Relaxed structures: Bi

In pure Bi, every Bi atom was replaced by In, Sn or Sb. Each began in the structure of Bi, and the atoms and the lattice relaxed within its symmetry.

In (P6/mmm), unstable to distortion according to a learned potential, relaxed in PBE (GPAW):
{"group": "P6/mmm", "cell": {"a": 3.232, "c": 3.101}, "sites": [["In", "1b", 0, 0, 0.5]]}

Sn (Cmmm), unstable to distortion according to a learned potential, relaxed in PBE (GPAW):
{"group": "Cmmm", "cell": {"a": 4.346, "b": 4.366, "c": 3.083}, "sites": [["Sn", "2d", 0, 0, 0.5]]}
